Relaxed structures: SnS

Films of SnS with (110) faces were cut to different thicknesses. Each has the bulk's composition, and bare surfaces. The in-plane lattice was held at the bulk's, and all atoms relaxed.

SnS (Pnma), relaxed in WC (SIESTA):
{"group": "Pnma", "cell": {"a": 11.235, "b": 4.041, "c": 4.21}, "sites": [["S", "4c", 0.1458, 0.25, 0.5326], ["Sn", "4c", 0.1188, 0.75, 0.1072]]}

The (110) surface of SnS (Pnma), 3.8 Å film, relaxed in PBEsol (VASP):
8
Lattice="11.83 0 0 0 4.2291 0 0 0 15.8608" pbc="T T F"
S 1.434 2.115 6.547
Sn 6.617 2.114 6.948
S 9.222 2.114 7.318
Sn 0.411 0 7.759
Sn 3.487 2.115 8.102
S 6.506 0 8.543
Sn 9.11 0 8.913
S 2.464 0 9.313

The (110) surface of SnS (Pnma), 3.8 Å film, relaxed in WC (SIESTA):
8
Lattice="11.9403 0 0 0 4.2092 0 0 0 15.8608" pbc="T T F"
S 1.371 2.105 6.539
Sn 6.697 2.105 6.885
S 9.349 2.105 7.323
Sn 0.387 0 7.85
Sn 3.548 2.105 8.01
S 6.525 0 8.537
Sn 9.177 0 8.975
S 2.563 0 9.322

The (110) surface of SnS (Pnma), 5.6 Å film, relaxed in PBEsol (VASP):
12
Lattice="11.83 0 0 0 4.2291 0 0 0 17.7383" pbc="T T F"
S 1.25 2.102 6.661
Sn 7.133 2.122 6.72
Sn 3.436 2.107 7.627
S 9.343 2.122 7.626
Sn 0.238 4.192 8.211
S 6.391 0.012 8.395
S 2.75 4.217 9.343
Sn 8.903 0.037 9.527
Sn 5.705 2.122 10.111
S 11.628 2.107 10.112
Sn 2.007 2.108 11.018
S 7.89 2.127 11.077

The (110) surface of SnS (Pnma), 5.6 Å film, relaxed in WC (SIESTA):
12
Lattice="11.9403 0 0 0 4.2092 0 0 0 17.7383" pbc="T T F"
S 1.301 2.1 6.579
Sn 7.233 2.107 6.699
Sn 3.51 2.1 7.581
S 9.463 2.108 7.653
Sn 0.235 4.204 8.137
S 6.444 0.004 8.401
S 2.782 4.205 9.338
Sn 8.991 0.005 9.602
S 11.703 2.101 10.085
Sn 5.716 2.109 10.157
Sn 1.993 2.102 11.039
S 7.925 2.109 11.16

The (110) surface of SnS (Pnma), 7.5 Å film, relaxed in PBEsol (VASP):
16
Lattice="11.83 0 0 0 4.2291 0 0 0 19.6159" pbc="T T F"
S 1.318 2.115 6.594
Sn 6.744 2.115 6.798
S 9.256 2.115 7.353
Sn 0.382 0 7.933
Sn 3.522 2.115 7.867
S 6.454 0 8.419
Sn 9.057 0 8.971
S 2.656 0 9.249
S 11.727 2.115 10.367
Sn 5.326 2.115 10.644
S 7.929 2.115 11.197
Sn 10.861 0 11.749
Sn 2.171 2.115 11.683
S 5.127 0 12.263
Sn 7.639 0 12.818
S 1.235 0 13.022

The (110) surface of SnS (Pnma), 7.5 Å film, relaxed in WC (SIESTA):
16
Lattice="11.9403 0 0 0 4.2092 0 0 0 19.6159" pbc="T T F"
S 1.329 2.105 6.537
Sn 6.798 2.105 6.764
S 9.357 2.105 7.305
Sn 3.561 2.105 7.835
Sn 0.357 0 7.918
S 6.497 0 8.441
Sn 9.153 0 8.984
S 2.67 0 9.27
S 11.847 2.105 10.346
Sn 5.364 2.105 10.632
S 8.02 2.105 11.175
Sn 2.22 2.105 11.698
Sn 10.956 0 11.781
S 5.16 0 12.31
Sn 7.719 0 12.851
S 1.248 0 13.079

The (110) surface of SnS (Pnma), 9.4 Å film, relaxed in PBEsol (VASP):
20
Lattice="11.83 0 0 0 4.2291 0 0 0 21.4934" pbc="T T F"
S 1.166 2.036 6.721
Sn 6.974 2.194 6.726
S 9.299 2.178 7.523
Sn 3.434 2.025 7.66
Sn 0.264 4.056 8.214
S 6.389 0.048 8.35
Sn 8.942 0.185 9.287
S 2.752 4.184 9.252
Sn 5.606 2.325 10.268
S 11.718 2.082 10.382
S 7.908 2.147 11.111
Sn 2.189 1.904 11.225
S 5.044 0.045 12.241
Sn 10.684 4.044 12.206
S 1.407 4.181 13.143
Sn 7.532 0.173 13.28
Sn 4.361 2.204 13.833
S 10.327 2.051 13.971
Sn 0.822 2.035 14.767
S 6.63 2.193 14.773

The (110) surface of SnS (Pnma), 9.4 Å film, relaxed in WC (SIESTA) (doubtful):
20
Lattice="11.9403 0 0 0 4.2092 0 0 0 21.4934" pbc="T T F"
S 1.198 2.105 6.639
Sn 7.065 2.105 6.667
S 9.417 2.105 7.499
Sn 3.501 2.103 7.589
Sn 0.268 0.002 8.165
S 6.434 0 8.336
S 2.797 0 9.239
Sn 9.025 4.206 9.297
Sn 5.655 2.109 10.28
S 11.814 2.104 10.354
S 7.995 2.105 11.139
Sn 2.214 2.1 11.213
Sn 10.784 0.003 12.196
S 5.072 0 12.255
S 1.434 0 13.157
Sn 7.601 4.208 13.328
Sn 4.368 2.106 13.904
S 10.392 2.105 13.995
Sn 0.803 2.104 14.827
S 6.67 2.104 14.854
